Relaxed structures: SnO

Biaxial strain was applied to SnO in the (001) plane. Positive strain is tensile. The atoms and the rest of the lattice relaxed, so that the only stress is the imposed one.

SnO (P4/nmm), -0.75% biaxial strain in the (001) plane, relaxed in PBE+D3(BJ):
{"group": "P4/nmm", "origin": 2, "cell": {"a": 3.808, "c": 4.782}, "sites": [["O", "2a", 0.25, 0.75, 0], ["Sn", "2c", 0.25, 0.25, 0.2443]]}

SnO (P4/nmm), -1.5% biaxial strain in the (001) plane, relaxed in PBE+D3(BJ):
{"group": "P4/nmm", "origin": 2, "cell": {"a": 3.779, "c": 4.804}, "sites": [["O", "2a", 0.25, 0.75, 0], ["Sn", "2c", 0.25, 0.25, 0.2453]]}

SnO (P4/nmm), -2.25% biaxial strain in the (001) plane, relaxed in PBE+D3(BJ):
{"group": "P4/nmm", "origin": 2, "cell": {"a": 3.751, "c": 4.825}, "sites": [["O", "2a", 0.25, 0.75, 0], ["Sn", "2c", 0.25, 0.25, 0.2462]]}

SnO (P4/nmm), -2.25% biaxial strain in the (001) plane, other dimensions held, relaxed in PBE+D3(BJ):
{"group": "P4/nmm", "origin": 2, "cell": {"a": 3.751, "c": 4.758}, "sites": [["O", "2a", 0.25, 0.75, 0], ["Sn", "2c", 0.25, 0.25, 0.2491]]}
